SnCd2STe2 (Imm2)

SnCd2STe2 was derived from SnGe2STe2 (Imm2; itself made from GeTe by substitution) by replacing Ge by Cd.

Method
The geometry is from r2SCAN (VASP, 500 eV cutoff) under symmetry constraints. Values from PBEsol (VASP) and the machine-learned potential PET-MAD-S 1.6 follow a separate relaxation.

Computing times, on virtual CPUs of a shared Intel Xeon server
Method | k-points | One run
r2SCAN (VASP) | 10×10×10 | not given
r2SCAN (GPAW) | 10×10×10 | 15 min on 6 CPUs
PBEsol (VASP) | 10×10×10 | not given
HSE06 (VASP) | 5×5×5 | not given
PET-MAD-S 1.6 | n/a | under 1 s on 1 CPU
One run is the wall time to compute the 6-atom cell from scratch, at fixed geometry with those k-points, plus any analysis of its bands, orbitals and charges, which differs between methods.

A machine-learned potential finds that this structure, once disturbed, distorts and gains at least 39 meV per atom. The formation energy's elemental references include the S8 molecule. The density of states is a broadened average over interpolated bands, and can be 20% or more from the value at the Fermi level itself.

Properties
Property | r2SCAN | PBEsol | PET-MAD-S 1.6
Formation energy (eV/atom) | −0.404 | −0.322 | −0.427
Volume per atom (Å³) | 26.91 | 25.89 | 26.90
Density of states at E_F (states/eV per atom) | 0.17 | 0.21 | n/a

It has no band gap in r2SCAN.

Stability
At 0 K, PET-MAD-S 1.6 finds it unstable, with imaginary vibration at the zone centre (down to 68i cm⁻¹).

Structure
The crystal is orthorhombic (Imm2). Its primitive cell in fractional coordinates:
a, b, c = 4.208, 6.104, 7.297 Å; α, β, γ = 114.73°, 106.76°, 90°
S 0.6711 0.1711 0.3421
Cd 0.6656 0.6656 0.3312
Cd 0.3145 0.3145 0.629
Sn 0.0199 0.0199 0.0397
Te 0.9991 0.4991 0.9982
Te 0.3299 0.8299 0.6598